Relaxed structures: Ba2CaAu

One point defect at a time was put into Ba2CaAu: Ba vacancy (12-fold site); Ba interstitial; O interstitial. The perfect cell has 28 atoms. Its lattice was held, and the atoms relaxed.

A neutral Ba vacancy (12-fold site) in Ba2CaAu (R3m), 28-atom cell, relaxed in r2SCAN:
{"group": "R3", "cell": {"a": 11.934, "c": 32.621}, "sites": [["Au", "3a", 0, 0, 0.7283], ["Au", "9b", 0.0456, 0.2374, 0.3928], ["Au", "9b", 0.1413, 0.715, 0.728], ["Ba", "3a", 0, 0, 0.0019], ["Ba", "9b", 0.0467, 0.2395, 0.8778], ["Ba", "9b", 0.0492, 0.2372, 0.6678], ["Ba", "9b", 0.1396, 0.711, 0.211], ["Ba", "9b", 0.141, 0.7136, 0.0011], ["Ca", "3a", 0, 0, 0.438], ["Ca", "9b", 0.0485, 0.2379, 0.1045], ["Ca", "9b", 0.1455, 0.7193, 0.4388]]}

A neutral Ba vacancy (12-fold site) in Ba2CaAu (R3m), 28-atom cell, relaxed in PBEsol:
{"group": "R3", "cell": {"a": 11.725, "c": 31.424}, "sites": [["Au", "3a", 0, 0, 0.2722], ["Au", "9b", 0.0478, 0.8071, 0.9389], ["Au", "9b", 0.1408, 0.4291, 0.2746], ["Ba", "3a", 0, 0, 0.9984], ["Ba", "9b", 0.0433, 0.808, 0.4551], ["Ba", "9b", 0.0466, 0.8073, 0.6671], ["Ba", "9b", 0.1423, 0.43, 0.7877], ["Ba", "9b", 0.1455, 0.4296, 0], ["Ca", "3a", 0, 0, 0.5619], ["Ca", "9b", 0.0531, 0.8127, 0.2271], ["Ca", "9b", 0.1434, 0.429, 0.5609]]}

A neutral Ba interstitial in Ba2CaAu (R3m), 28-atom cell, relaxed in r2SCAN (doubtful: the cell, or its vacuum, may be too small for this result):
29
Lattice="9.0215 -7.8129 0 -2.2554 -11.7193 0 6.7661 -1.3021 -10.8737" pbc="T T T"
Ba 13.083 -20.431 -10.799
Ba 8.651 -5.646 -10.789
Ba 6.669 -9.12 -10.531
Ba 8.599 -13.815 -10.427
Ba 11.86 -7.212 -8.881
Ba 11.293 -11.531 -7.396
Ba 6.759 -11.83 -7.238
Ba 6.585 -4.034 -7.087
Ba 3.867 -7.927 -6.989
Ba 8.607 -8.003 -6.199
Ba 2.796 -11.91 -5.526
Ba 8.728 -15.632 -5.433
Au 2.529 -9.101 -4.033
Ca 5.577 -9.725 -3.872
Ca 9.351 -11.217 -3.761
Ca 5.992 -13.694 -3.636
Ca 2.736 -6.232 -3.387
Ca 6.834 -5.954 -3.229
Ca -0.048 -10.788 -2.886
Au 8.227 -8.607 -2.938
Ca 4.211 -2.824 -2.878
Au 7.114 -16.268 -2.316
Au 8.821 -13.726 -2.289
Au 4.033 -12.094 -2.142
Au 1.64 -1.675 -1.615
Au 4.697 -5.398 -1.21
Ba 3.68 -8.828 -0.81
Ba 7.019 -11.382 -0.558
Ba 4.899 -14.977 -0.32

A neutral Ba interstitial in Ba2CaAu (R3m), 28-atom cell, relaxed in PBEsol (doubtful: the cell, or its vacuum, may be too small for this result):
29
Lattice="8.8634 -7.6759 0 -2.2158 -11.5139 0 6.6475 -1.2793 -10.4747" pbc="T T T"
Ba 12.765 -20.026 -10.385
Ba 8.478 -5.641 -10.37
Ba 6.521 -9.028 -10.123
Ba 8.456 -13.605 -9.962
Ba 11.64 -6.965 -8.437
Ba 11.149 -11.292 -7.089
Ba 6.684 -11.59 -6.953
Ba 6.558 -3.915 -6.929
Ba 3.849 -7.765 -6.76
Ba 8.442 -7.844 -6.04
Ba 2.809 -11.719 -5.394
Ba 8.599 -15.353 -5.261
Au 2.5 -8.985 -3.875
Ca 5.489 -9.546 -3.722
Ca 9.171 -11.017 -3.625
Ca 5.856 -13.459 -3.549
Ca 2.68 -6.128 -3.281
Ca 6.668 -5.824 -3.213
Au 8.115 -8.4 -2.865
Ca -0.008 -10.658 -2.788
Ca 4.105 -2.758 -2.77
Au 6.98 -16.028 -2.276
Au 8.637 -13.542 -2.222
Au 3.894 -11.836 -2.086
Au 1.558 -1.672 -1.438
Au 4.637 -5.327 -1.129
Ba 3.633 -8.621 -0.696
Ba 6.883 -11.23 -0.508
Ba 4.818 -14.733 -0.32

A neutral O interstitial in Ba2CaAu (R3m), 28-atom cell, relaxed in r2SCAN:
{"group": "R3", "cell": {"a": 11.934, "c": 32.621}, "sites": [["Au", "3a", 0, 0, 0.1591], ["Au", "9b", 0.044, 0.2375, 0.835], ["Au", "9b", 0.1409, 0.7148, 0.1655], ["Ba", "3a", 0, 0, 0.4397], ["Ba", "3a", 0, 0, 0.6514], ["Ba", "9b", 0.0481, 0.2446, 0.1042], ["Ba", "9b", 0.0566, 0.2376, 0.316], ["Ba", "9b", 0.142, 0.7093, 0.4419], ["Ba", "9b", 0.1617, 0.7107, 0.6432], ["Ca", "3a", 0, 0, 0.8825], ["Ca", "9b", 0.0442, 0.2309, 0.5436], ["Ca", "9b", 0.1518, 0.7139, 0.8751], ["O", "3a", 0, 0, 0.951]]}

A neutral O interstitial in Ba2CaAu (R3m), 28-atom cell, relaxed in PBEsol:
{"group": "R3", "cell": {"a": 11.725, "c": 31.424}, "sites": [["Au", "3a", 0, 0, 0.8416], ["Au", "9b", 0.0479, 0.8079, 0.5018], ["Au", "9b", 0.1403, 0.4294, 0.8325], ["Ba", "3a", 0, 0, 0.3478], ["Ba", "3a", 0, 0, 0.5616], ["Ba", "9b", 0.0435, 0.8088, 0.2265], ["Ba", "9b", 0.0437, 0.8258, 0.0217], ["Ba", "9b", 0.1362, 0.4218, 0.5634], ["Ba", "9b", 0.1499, 0.4298, 0.35], ["Ca", "3a", 0, 0, 0.1177], ["Ca", "9b", 0.0468, 0.8175, 0.791], ["Ca", "9b", 0.1465, 0.4353, 0.1222], ["O", "3a", 0, 0, 0.0468]]}
